Tetragonal HfScCu from first principles

This crystal was derived from HfTiCu (I4mm) by replacing Ti by Sc.

How was it computed?
r2SCAN: meta-GGA DFT (our DFT code), gave the structure
PBEsol: plane-wave DFT (our DFT code), relaxed for itself

Computing times, on virtual CPUs of a shared AMD EPYC server
Method | k-points | One run
r2SCAN (our DFT code) | 11×11×11 | 46 s on 1 CPU
PBEsol (our DFT code) | 11×11×11 | 25 s on 1 CPU
TM (VASP) | 11×11×11 | not given
MS2 (GPAW) | 11×11×11 | not given
HSE06 (our DFT code) | 9×9×9 | 46 s on 4 CPUs
One run is the wall time to compute the 3-atom cell from scratch, at fixed geometry with those k-points, plus any analysis of its bands, orbitals and charges, which differs between methods.

The plasma energy is the unscreened one, from the bands' slopes on the Fermi surface, which was sampled on a fine grid of its own, and not on the k-mesh. It is not the plasmon's energy, which is shifted by transitions between bands. Among metals that have been measured, Drude fits to optical data mostly come within 10% of such values for simple and noble metals. They are up to about 40% lower for transition metals and their compounds, and lower still for strongly correlated ones. The mean over directions is a root mean square, and can be far from the value in any one direction: here the values in the basal plane and along c differ by a factor of up to 1.6. Spin-orbit coupling can matter with Hf: in tests on metals with 5d elements, it lowered the plasma energy by 5% typically and 17% at most. The product ρλ of resistivity and mean free path follows from the Fermi surface alone, which was sampled on a fine grid of its own, and not on the k-mesh. It assumes one mean free path λ for all electrons, and gives neither ρ nor λ by itself. The smaller it is, the less resistivity a thin film's or wire's surfaces add. As a guide to real films it is rough: among metals that have been measured, fits to resistivity against thickness match it for some, and are larger for most, at times tenfold. The mean over directions is a harmonic one, and can be far from the value in any one direction: here the values in the basal plane and along c differ by a factor of up to 2.2. Spin-orbit coupling can matter with Hf: in tests on W and Pt, it raised ρλ by 10 to 25%.

Where are the atoms?
The crystal is tetragonal (I4mm). Its primitive cell in extended XYZ format, in Å:
3
Lattice="0 -3.1742 0 -3.1742 0 0 1.5871 -1.5871 -5.6434" pbc="T T T"
Sc -1.587 -1.587 -2.057
Cu 0 -3.174 -3.843
Hf -1.587 -1.587 -5.474

What is known of its stability?
At 0 K, r2SCAN finds no imaginary vibration in a supercell of 192 atoms.

What does the calculation predict?
Property | r2SCAN | PBEsol
Formation energy (eV/atom) | −0.086 | −0.099
Volume per atom (Å³) | 18.95 | 18.35
Drude plasma energy (mean over directions), in eV | 3.53 | 3.48
Resistivity times mean free path, ρλ (mean over directions), in 10⁻¹⁶ Ω m² | 10.2 | 10.3

It has no band gap in r2SCAN, and the states at the Fermi level are mainly Hf d and Sc d. It has none in HSE06 either.